Relaxed structures: Bi2Sb4SeTe8

One point defect at a time was put into Bi2Sb4SeTe8: Bi-on-Sb antisite (site 2 of 4); Bi-on-Te antisite (site 3 of 8); Bi vacancy (site 1 of 2). The perfect cell has 45 atoms. Its lattice was held, and the atoms relaxed.

Bi2Sb4SeTe8 (P3m1), relaxed in r2SCAN+D3(BJ) (our DFT code):
{"group": "P3m1", "cell": {"a": 4.291, "c": 30.757}, "sites": [["Bi", "1b", "1/3", "2/3", 0.0668], ["Bi", "1c", "2/3", "1/3", 0.7257], ["Sb", "1a", 0, 0, 0.4046], ["Sb", "1a", 0, 0, 0.5938], ["Sb", "1b", "1/3", "2/3", 0.2763], ["Sb", "1c", "2/3", "1/3", 0.9351], ["Se", "1b", "1/3", "2/3", 0.4502], ["Te", "1a", 0, 0, 0.221], ["Te", "1a", 0, 0, 0.7832], ["Te", "1a", 0, 0, 0.9995], ["Te", "1b", "1/3", "2/3", 0.6584], ["Te", "1b", "1/3", "2/3", 0.8806], ["Te", "1c", "2/3", "1/3", 0.1244], ["Te", "1c", "2/3", "1/3", 0.3409], ["Te", "1c", "2/3", "1/3", 0.5395]]}

Bi2Sb4SeTe8 (P3m1), relaxed in rVV10 (our DFT code):
{"group": "P3m1", "cell": {"a": 4.399, "c": 30.462}, "sites": [["Bi", "1b", "1/3", "2/3", 0.7275], ["Bi", "1c", "2/3", "1/3", 0.0683], ["Sb", "1a", 0, 0, 0.4064], ["Sb", "1a", 0, 0, 0.5921], ["Sb", "1b", "1/3", "2/3", 0.9332], ["Sb", "1c", "2/3", "1/3", 0.2742], ["Se", "1c", "2/3", "1/3", 0.4534], ["Te", "1a", 0, 0, 0.2178], ["Te", "1a", 0, 0, 0.7864], ["Te", "1a", 0, 0, 0.9997], ["Te", "1b", "1/3", "2/3", 0.1272], ["Te", "1b", "1/3", "2/3", 0.3409], ["Te", "1b", "1/3", "2/3", 0.5365], ["Te", "1c", "2/3", "1/3", 0.659], ["Te", "1c", "2/3", "1/3", 0.8774]]}

Bi2Sb4SeTe8 (P3m1), relaxed in LDA (CP2K):
{"group": "P3m1", "cell": {"a": 4.283, "c": 29.441}, "sites": [["Bi", "1b", "1/3", "2/3", 0.0686], ["Bi", "1c", "2/3", "1/3", 0.7274], ["Sb", "1a", 0, 0, 0.4068], ["Sb", "1a", 0, 0, 0.5916], ["Sb", "1b", "1/3", "2/3", 0.2747], ["Sb", "1c", "2/3", "1/3", 0.9332], ["Se", "1b", "1/3", "2/3", 0.455], ["Te", "1a", 0, 0, 0.2169], ["Te", "1a", 0, 0, 0.7875], ["Te", "1a", 0, 0, 0.9995], ["Te", "1b", "1/3", "2/3", 0.6583], ["Te", "1b", "1/3", "2/3", 0.876], ["Te", "1c", "2/3", "1/3", 0.1287], ["Te", "1c", "2/3", "1/3", 0.3413], ["Te", "1c", "2/3", "1/3", 0.5347]]}

A neutral Bi-on-Sb antisite (site 2 of 4) in Bi2Sb4SeTe8 (P3m1), 45-atom cell, relaxed in r2SCAN+D3(BJ) (our DFT code):
{"group": "P31m", "cell": {"a": 7.432, "c": 30.757}, "sites": [["Bi", "1a", 0, 0, 0.5953], ["Bi", "3c", 0, 0.3332, 0.2736], ["Bi", "3c", 0, 0.6667, 0.9334], ["Sb", "1a", 0, 0, 0.405], ["Sb", "2b", "1/3", "2/3", 0.4056], ["Sb", "2b", "1/3", "2/3", 0.5956], ["Sb", "3c", 0, 0.3333, 0.065], ["Sb", "3c", 0, 0.6679, 0.725], ["Se", "3c", 0, 0.6526, 0.5493], ["Te", "1a", 0, 0, 0.0007], ["Te", "1a", 0, 0, 0.216], ["Te", "1a", 0, 0, 0.7801], ["Te", "2b", "1/3", "2/3", 0.0007], ["Te", "2b", "1/3", "2/3", 0.2161], ["Te", "2b", "1/3", "2/3", 0.7799], ["Te", "3c", 0, 0.3311, 0.4597], ["Te", "3c", 0, 0.333, 0.6605], ["Te", "3c", 0, 0.3334, 0.8759], ["Te", "3c", 0, 0.6658, 0.3409], ["Te", "3c", 0, 0.6666, 0.1194]]}

A neutral Bi-on-Sb antisite (site 2 of 4) in Bi2Sb4SeTe8 (P3m1), 45-atom cell, relaxed in rVV10 (our DFT code):
{"group": "P31m", "cell": {"a": 7.619, "c": 30.462}, "sites": [["Bi", "1a", 0, 0, 0.5936], ["Bi", "3c", 0, 0.3333, 0.272], ["Bi", "3c", 0, 0.6667, 0.932], ["Sb", "1a", 0, 0, 0.4069], ["Sb", "2b", "1/3", "2/3", 0.4072], ["Sb", "2b", "1/3", "2/3", 0.5937], ["Sb", "3c", 0, 0.3333, 0.0669], ["Sb", "3c", 0, 0.6678, 0.7268], ["Se", "3c", 0, 0.6561, 0.546], ["Te", "1a", 0, 0, 0.0005], ["Te", "1a", 0, 0, 0.2131], ["Te", "1a", 0, 0, 0.7831], ["Te", "2b", "1/3", "2/3", 0.0005], ["Te", "2b", "1/3", "2/3", 0.2131], ["Te", "2b", "1/3", "2/3", 0.783], ["Te", "3c", 0, 0.3312, 0.4626], ["Te", "3c", 0, 0.3334, 0.8731], ["Te", "3c", 0, 0.3338, 0.6602], ["Te", "3c", 0, 0.6658, 0.3404], ["Te", "3c", 0, 0.6667, 0.1227]]}

A neutral Bi-on-Sb antisite (site 2 of 4) in Bi2Sb4SeTe8 (P3m1), 45-atom cell, relaxed in LDA (CP2K):
{"group": "P31m", "cell": {"a": 7.418, "c": 29.441}, "sites": [["Bi", "1a", 0, 0, 0.593], ["Bi", "3c", 0, 0.3332, 0.2721], ["Bi", "3c", 0, 0.6667, 0.9318], ["Sb", "1a", 0, 0, 0.4073], ["Sb", "2b", "1/3", "2/3", 0.4077], ["Sb", "2b", "1/3", "2/3", 0.5933], ["Sb", "3c", 0, 0.3333, 0.0669], ["Sb", "3c", 0, 0.668, 0.7262], ["Se", "3c", 0, 0.6569, 0.5443], ["Te", "1a", 0, 0, 0.0008], ["Te", "1a", 0, 0, 0.212], ["Te", "1a", 0, 0, 0.784], ["Te", "2b", "1/3", "2/3", 0.0008], ["Te", "2b", "1/3", "2/3", 0.2121], ["Te", "2b", "1/3", "2/3", 0.7837], ["Te", "3c", 0, 0.3313, 0.4645], ["Te", "3c", 0, 0.3335, 0.8717], ["Te", "3c", 0, 0.3351, 0.6598], ["Te", "3c", 0, 0.666, 0.3411], ["Te", "3c", 0, 0.6666, 0.1241]]}

A neutral Bi-on-Te antisite (site 3 of 8) in Bi2Sb4SeTe8 (P3m1), 45-atom cell, relaxed in r2SCAN+D3(BJ) (our DFT code):
{"group": "P31m", "cell": {"a": 7.432, "c": 30.757}, "sites": [["Bi", "1a", 0, 0, 0.0015], ["Bi", "3c", 0, 0.3331, 0.2738], ["Bi", "3c", 0, 0.6691, 0.9329], ["Sb", "1a", 0, 0, 0.4061], ["Sb", "1a", 0, 0, 0.5956], ["Sb", "2b", "1/3", "2/3", 0.4061], ["Sb", "2b", "1/3", "2/3", 0.5956], ["Sb", "3c", 0, 0.3255, 0.0646], ["Sb", "3c", 0, 0.6668, 0.7243], ["Se", "3c", 0, 0.6667, 0.5498], ["Te", "1a", 0, 0, 0.2159], ["Te", "1a", 0, 0, 0.7796], ["Te", "2b", "1/3", "2/3", 0.001], ["Te", "2b", "1/3", "2/3", 0.2162], ["Te", "2b", "1/3", "2/3", 0.7794], ["Te", "3c", 0, 0.3308, 0.8748], ["Te", "3c", 0, 0.3332, 0.4606], ["Te", "3c", 0, 0.3333, 0.6593], ["Te", "3c", 0, 0.6665, 0.3414], ["Te", "3c", 0, 0.6712, 0.1201]]}

A neutral Bi-on-Te antisite (site 3 of 8) in Bi2Sb4SeTe8 (P3m1), 45-atom cell, relaxed in rVV10 (our DFT code):
{"group": "P31m", "cell": {"a": 7.619, "c": 30.462}, "sites": [["Bi", "1a", 0, 0, 0.0011], ["Bi", "3c", 0, 0.3332, 0.2719], ["Bi", "3c", 0, 0.6688, 0.9317], ["Sb", "1a", 0, 0, 0.408], ["Sb", "1a", 0, 0, 0.5938], ["Sb", "2b", "1/3", "2/3", 0.4078], ["Sb", "2b", "1/3", "2/3", 0.5939], ["Sb", "3c", 0, 0.3253, 0.0666], ["Sb", "3c", 0, 0.6667, 0.7266], ["Se", "3c", 0, 0.667, 0.5463], ["Te", "1a", 0, 0, 0.2127], ["Te", "1a", 0, 0, 0.7832], ["Te", "2b", "1/3", "2/3", 0.0002], ["Te", "2b", "1/3", "2/3", 0.2128], ["Te", "2b", "1/3", "2/3", 0.7829], ["Te", "3c", 0, 0.3309, 0.8719], ["Te", "3c", 0, 0.3334, 0.4636], ["Te", "3c", 0, 0.3335, 0.659], ["Te", "3c", 0, 0.6666, 0.341], ["Te", "3c", 0, 0.6712, 0.1233]]}

A neutral Bi-on-Te antisite (site 3 of 8) in Bi2Sb4SeTe8 (P3m1), 45-atom cell, relaxed in LDA (CP2K):
{"group": "P31m", "cell": {"a": 7.418, "c": 29.441}, "sites": [["Bi", "1a", 0, 0, 0.001], ["Bi", "3c", 0, 0.3328, 0.2719], ["Bi", "3c", 0, 0.6702, 0.9317], ["Sb", "1a", 0, 0, 0.4084], ["Sb", "1a", 0, 0, 0.5934], ["Sb", "2b", "1/3", "2/3", 0.4083], ["Sb", "2b", "1/3", "2/3", 0.5935], ["Sb", "3c", 0, 0.3269, 0.0663], ["Sb", "3c", 0, 0.667, 0.7263], ["Se", "3c", 0, 0.6671, 0.5446], ["Te", "1a", 0, 0, 0.2114], ["Te", "1a", 0, 0, 0.7845], ["Te", "2b", "1/3", "2/3", 0.0005], ["Te", "2b", "1/3", "2/3", 0.2117], ["Te", "2b", "1/3", "2/3", 0.7839], ["Te", "3c", 0, 0.3315, 0.8706], ["Te", "3c", 0, 0.3333, 0.4656], ["Te", "3c", 0, 0.3335, 0.6587], ["Te", "3c", 0, 0.6665, 0.3417], ["Te", "3c", 0, 0.6698, 0.1244]]}

A neutral Bi vacancy (site 1 of 2) in Bi2Sb4SeTe8 (P3m1), 45-atom cell, relaxed in r2SCAN+D3(BJ) (our DFT code):
{"group": "P31m", "cell": {"a": 7.432, "c": 30.757}, "sites": [["Bi", "2b", "1/3", "2/3", 0.2627], ["Bi", "3c", 0, 0.3333, 0.9379], ["Sb", "1a", 0, 0, 0.0719], ["Sb", "2b", "1/3", "2/3", 0.0712], ["Sb", "3c", 0, 0.3348, 0.7242], ["Sb", "3c", 0, 0.6612, 0.3986], ["Sb", "3c", 0, 0.6687, 0.5948], ["Se", "3c", 0, 0.331, 0.549], ["Te", "1a", 0, 0, 0.4548], ["Te", "1a", 0, 0, 0.659], ["Te", "1a", 0, 0, 0.8799], ["Te", "2b", "1/3", "2/3", 0.4556], ["Te", "2b", "1/3", "2/3", 0.6596], ["Te", "2b", "1/3", "2/3", 0.88], ["Te", "3c", 0, 0.3276, 0.3388], ["Te", "3c", 0, 0.335, 0.1261], ["Te", "3c", 0, 0.6665, 0.7797], ["Te", "3c", 0, 0.6667, 0.0056], ["Te", "3c", 0, 0.6812, 0.2134]]}

A neutral Bi vacancy (site 1 of 2) in Bi2Sb4SeTe8 (P3m1), 45-atom cell, relaxed in rVV10 (our DFT code):
{"group": "P31m", "cell": {"a": 7.619, "c": 30.462}, "sites": [["Bi", "2b", "1/3", "2/3", 0.2656], ["Bi", "3c", 0, 0.3338, 0.9352], ["Sb", "1a", 0, 0, 0.0744], ["Sb", "2b", "1/3", "2/3", 0.072], ["Sb", "3c", 0, 0.3343, 0.7257], ["Sb", "3c", 0, 0.6591, 0.401], ["Sb", "3c", 0, 0.668, 0.592], ["Se", "3c", 0, 0.3309, 0.5446], ["Te", "1a", 0, 0, 0.4588], ["Te", "1a", 0, 0, 0.6585], ["Te", "1a", 0, 0, 0.8758], ["Te", "2b", "1/3", "2/3", 0.4588], ["Te", "2b", "1/3", "2/3", 0.6589], ["Te", "2b", "1/3", "2/3", 0.8757], ["Te", "3c", 0, 0.329, 0.3382], ["Te", "3c", 0, 0.3395, 0.1288], ["Te", "3c", 0, 0.6667, 0.7826], ["Te", "3c", 0, 0.6684, 0.0044], ["Te", "3c", 0, 0.6841, 0.2134]]}

A neutral Bi vacancy (site 1 of 2) in Bi2Sb4SeTe8 (P3m1), 45-atom cell, relaxed in LDA (CP2K):
{"group": "P31m", "cell": {"a": 7.418, "c": 29.441}, "sites": [["Bi", "2b", "1/3", "2/3", 0.2664], ["Bi", "3c", 0, 0.3339, 0.9348], ["Sb", "1a", 0, 0, 0.0746], ["Sb", "2b", "1/3", "2/3", 0.0718], ["Sb", "3c", 0, 0.3335, 0.7252], ["Sb", "3c", 0, 0.6599, 0.4021], ["Sb", "3c", 0, 0.6671, 0.5916], ["Se", "3c", 0, 0.3313, 0.5428], ["Te", "1a", 0, 0, 0.4612], ["Te", "1a", 0, 0, 0.6583], ["Te", "1a", 0, 0, 0.874], ["Te", "2b", "1/3", "2/3", 0.4607], ["Te", "2b", "1/3", "2/3", 0.6584], ["Te", "2b", "1/3", "2/3", 0.8741], ["Te", "3c", 0, 0.3303, 0.3389], ["Te", "3c", 0, 0.3411, 0.1302], ["Te", "3c", 0, 0.6671, 0.7835], ["Te", "3c", 0, 0.6689, 0.0045], ["Te", "3c", 0, 0.6802, 0.212]]}
